Relaxed structures: Nb3W2C2N3

One point defect at a time was put into Nb3W2C2N3: C vacancy (site 1 of 2); W vacancy (site 1 of 2); O interstitial. The perfect cell has 40 atoms. Its lattice was held, and the atoms relaxed.

A neutral C vacancy (site 1 of 2) in Nb3W2C2N3 (P3m1), 40-atom cell, relaxed in PBE (VASP):
{"group": "P3m1", "cell": {"a": 5.892, "c": 14.4}, "sites": [["C", "1a", 0, 0, 0.4053], ["C", "3d", 0.0004, 0.5002, 0.4051], ["C", "3d", 0.0006, 0.5003, 0.0051], ["N", "1a", 0, 0, 0.1952], ["N", "1a", 0, 0, 0.5965], ["N", "1a", 0, 0, 0.7966], ["N", "3d", 0.0012, 0.5006, 0.1965], ["N", "3d", 0.0013, 0.5006, 0.7981], ["N", "3d", 0.5, 0, 0.5968], ["Nb", "1c", "2/3", "1/3", 0.3016], ["Nb", "1c", "2/3", "1/3", 0.699], ["Nb", "1c", "2/3", "1/3", 0.9011], ["Nb", "3d", 0.1655, 0.3309, 0.899], ["Nb", "3d", 0.1663, 0.3327, 0.3006], ["Nb", "3d", 0.1665, 0.333, 0.6991], ["W", "1c", "2/3", "1/3", 0.0997], ["W", "1c", "2/3", "1/3", 0.4993], ["W", "3d", 0.1667, 0.3334, 0.4992], ["W", "3d", 0.1672, 0.3344, 0.1007]]}

A neutral W vacancy (site 1 of 2) in Nb3W2C2N3 (P3m1), 40-atom cell, relaxed in PBE (VASP):
{"group": "P3m1", "cell": {"a": 5.892, "c": 14.4}, "sites": [["C", "1c", "2/3", "1/3", 0.0073], ["C", "1c", "2/3", "1/3", 0.4059], ["C", "3d", 0.1552, 0.3105, 0.0029], ["C", "3d", 0.1671, 0.3342, 0.4039], ["N", "1c", "2/3", "1/3", 0.1931], ["N", "1c", "2/3", "1/3", 0.5968], ["N", "1c", "2/3", "1/3", 0.796], ["N", "3d", 0.1568, 0.3136, 0.1997], ["N", "3d", 0.167, 0.3339, 0.7998], ["N", "3d", 0.1674, 0.3349, 0.5966], ["Nb", "1b", "1/3", "2/3", 0.289], ["Nb", "1b", "1/3", "2/3", 0.7017], ["Nb", "1b", "1/3", "2/3", 0.9124], ["Nb", "3d", 0.3297, 0.1649, 0.2987], ["Nb", "3d", 0.3318, 0.1659, 0.9021], ["Nb", "3d", 0.3335, 0.1667, 0.7], ["W", "1b", "1/3", "2/3", 0.4974], ["W", "3d", 0.3228, 0.1614, 0.0983], ["W", "3d", 0.3335, 0.1668, 0.4984]]}

A neutral O interstitial in Nb3W2C2N3 (P3m1), 40-atom cell, relaxed in PBE (VASP):
41
Lattice="5.892 0 0 -2.946 5.1026 0 0 0 14.4004" pbc="T T T"
C -0.016 1.709 0.094
C 2.932 1.715 0.11
C -1.49 4.273 0.107
C 1.476 4.263 0.111
W 2.936 3.409 1.449
W 1.456 0.864 1.45
W 4.412 0.863 1.454
W -0.01 3.411 1.457
N -0.007 1.708 2.834
N 2.936 1.708 2.834
N -1.484 4.261 2.835
N 1.464 4.26 2.838
Nb 1.465 0.856 4.326
Nb 4.41 0.857 4.326
Nb -0.009 3.408 4.327
Nb 2.937 3.408 4.326
C -0.006 1.705 5.82
C 2.937 1.704 5.82
C -1.483 4.256 5.822
C 1.465 4.255 5.82
W 1.46 0.856 7.169
W 4.414 0.856 7.165
W -0.009 3.404 7.164
W 2.937 3.401 7.171
N -0.011 1.697 8.575
N 2.93 1.701 8.554
N -1.481 4.266 8.564
N 1.476 4.254 8.552
Nb 1.448 0.8 10.049
Nb 4.364 0.811 10.015
Nb 0.009 3.483 9.987
Nb 2.953 3.382 10.057
N -0.104 1.001 11.504
N 2.958 1.661 11.477
O 0.45 2.281 11.539
N -1.433 4.19 11.476
N 1.459 4.28 11.469
Nb 1.453 0.825 12.995
Nb 4.368 0.822 13.016
Nb 2.957 3.385 12.973
Nb -0.002 3.503 13.064
